Relaxed structures: Ba2HfZrO6

In Ba2HfZrO6, one O atom in 18 (next to 2 Zr) was replaced by N or Cl. All runs used one cell of 30 atoms, in which the atoms and the lattice relaxed.

N substituting for O (next to 2 Zr) in Ba2HfZrO6 (P4/mmm), 1 in 18, spin-polarized, relaxed in PBEsol (VASP):
{"group": "P2/m", "cell": {"a": 5.92, "b": 8.37, "c": 9.305, "beta": 107.97}, "sites": [["Ba", "2k", 0, 0.2455, 0.5], ["Ba", "4o", 0.3351, 0.2459, 0.1655], ["Hf", "1g", 0.5, 0, 0.5], ["Hf", "2m", 0.1632, 0, 0.8322], ["N", "1e", 0.5, 0.5, 0], ["O", "1a", 0, 0, 0], ["O", "1b", 0, 0.5, 0], ["O", "1d", 0.5, 0, 0], ["O", "2l", 0.5, 0.2483, 0.5], ["O", "2m", 0.1689, 0, 0.334], ["O", "2m", 0.3322, 0, 0.6664], ["O", "2n", 0.1587, 0.5, 0.3483], ["O", "2n", 0.3617, 0.5, 0.6818], ["O", "4o", 0.154, 0.247, 0.8279], ["Zr", "1h", 0.5, 0.5, 0.5], ["Zr", "2n", 0.1604, 0.5, 0.8296]]}

Cl substituting for O (next to 2 Zr) in Ba2HfZrO6 (P4/mmm), 1 in 18, relaxed in PBEsol (VASP):
{"group": "P2/m", "cell": {"a": 6.004, "b": 8.352, "c": 9.384, "beta": 106.55}, "sites": [["Ba", "2k", 0, 0.242, 0.5], ["Ba", "4o", 0.3323, 0.2355, 0.173], ["Cl", "1e", 0.5, 0.5, 0], ["Hf", "1g", 0.5, 0, 0.5], ["Hf", "2m", 0.1666, 0, 0.8328], ["O", "1a", 0, 0, 0], ["O", "1b", 0, 0.5, 0], ["O", "1d", 0.5, 0, 0], ["O", "2l", 0.5, 0.247, 0.5], ["O", "2m", 0.1673, 0, 0.3351], ["O", "2m", 0.3382, 0, 0.6692], ["O", "2n", 0.2015, 0.5, 0.3244], ["O", "2n", 0.2933, 0.5, 0.6489], ["O", "4o", 0.1492, 0.2477, 0.8253], ["Zr", "1h", 0.5, 0.5, 0.5], ["Zr", "2n", 0.1164, 0.5, 0.8115]]}
